CdV2O6 (Fm-3m)

CdV2O6 was derived from CaTa2O6 (Fm-3m) by replacing Ta by V, then replacing Ca by Cd.

Structure relaxed by r2SCAN in the program VASP. Also run on that structure: the hybrid HSEsol (VASP). Relaxed separately: PBE (ABINIT) and the machine-learned potential PET-MAD-S 1.6+D3(BJ).

Computing times, on virtual CPUs of a shared server
Method | k-points | One run
r2SCAN (VASP) | 6×6×6 | not given
r2SCAN (GPAW) | 6×6×6 | 5.3 min on 8 CPUs
PBE (ABINIT) | 6×6×6 | not given
MS2 (GPAW) | 6×6×6 | 7.3 min on 2 CPUs
HSEsol (VASP) | 3×3×3 | not given
PET-MAD-S 1.6+D3(BJ) | n/a | under 1 s on 1 CPU
One run is the wall time to compute the 9-atom cell from scratch, at fixed geometry with those k-points, plus any analysis of its bands, orbitals and charges, which differs between methods.

A machine-learned potential finds that this structure, once disturbed, distorts and gains at least 152 meV per atom.

The crystal is cubic (Fm-3m). Its primitive cell in POSCAR format:
CdV2O6
1.0
0 3.7022 3.7022
3.7022 0 3.7022
3.7022 3.7022 0
O Cd V
6 1 2
Direct
0.5 0.5 0
0.5 0 0
0 0 0.5
0.5 0 0.5
0 0.5 0.5
0 0.5 0
0.5 0.5 0.5
0.75 0.75 0.75
0.25 0.25 0.25

Property | Method and value
Band gap (eV) | r2SCAN gives 0.27, HSEsol gives 0.88, PBE gives 0.11
Formation energy (eV/atom) | r2SCAN gives −2.067, PBE gives −1.811
Volume per atom (Å³) | r2SCAN gives 11.28, PBE gives 11.54, PET-MAD-S 1.6+D3(BJ) gives 11.19
Bulk modulus (GPa) | PET-MAD-S 1.6+D3(BJ) gives 222

The r2SCAN gap is so narrow that the bands may be crossed or inverted.

A sample of this composition has been made, with a cell that fits C2/m (quoted by Bouloux et al., 1969).

At 0 K, PET-MAD-S 1.6+D3(BJ) finds it unstable, with imaginary vibration at the zone centre (down to 450i cm⁻¹).